Tetragonal Cd4MgZn3Te8 from first principles

Cd4MgZn3Te8 was derived from CdZnTe2 (P-4m2; itself made from ZnTe by substitution) by replacing 25% of the Zn by Mg in an ordered pattern.

Method
Structure relaxed by PBEsol in the program GPAW. Relaxed separately: the machine-learned potential PET-OMAD-S+D3(BJ).

Computing times, on virtual CPUs of a shared server
Method | k-points | One run
PBEsol (GPAW) | 4×4×4 | 4.7 min on 8 CPUs
r2SCAN (VASP) | 4×4×4 | not given
PET-OMAD-S+D3(BJ) | n/a | under 1 s on 1 CPU
One run is the wall time to compute the 16-atom cell from scratch, at fixed geometry with those k-points, plus any analysis of its bands, orbitals and charges, which differs between methods.

Spin-orbit coupling is left out of the properties listed below, though the crystal holds Te.

Structure
The crystal is tetragonal (I-4m2). Its primitive cell in POSCAR format:
Cd4MgZn3Te8
1.0
8.9188 0 0
0 0 8.9188
-4.4594 -6.3169 -4.4594
Mg Zn Cd Te
1 3 4 8
Direct
0.75 0.75 0.5
0.7495 0.2495 0.4989
0.2505 0.7505 0.5011
0.25 0.25 0.5
0.2508 0.7508 0
0.2508 0.2492 0
0.7492 0.7508 0
0.7492 0.2492 0
0.8899 0.631 0.262
0.8846 0.1346 0.2693
0.3721 0.631 0.262
0.3847 0.1346 0.2693
0.869 0.6101 0.738
0.869 0.1279 0.738
0.3654 0.6154 0.7307
0.3654 0.1153 0.7307

Stability
At 0 K, PET-OMAD-S+D3(BJ) finds no imaginary vibration at the zone centre. Its PBEsol energy of mixing from CdZnTe2 and CdMgTe2 in the P-4m2 structure is +4 meV/atom.

Properties
Property | Method and value
Band gap (eV) | PBEsol gives 0.93
Formation energy (eV/atom) | PBEsol gives −0.432, PET-OMAD-S+D3(BJ) gives −0.336
Volume per atom (Å³) | PBEsol gives 31.40, PET-OMAD-S+D3(BJ) gives 30.49
Bulk modulus (GPa) | PET-OMAD-S+D3(BJ) gives 47

In PBEsol the gap is direct in this ordered cell; the valence edge is mainly Te p; the conduction edge is mainly Te s and Zn s. r2SCAN in the program VASP disagrees on the band gap, giving 1.54 eV. Local-orbital RPBE in the program SIESTA disagrees on the volume per atom, giving 35.32 Å³.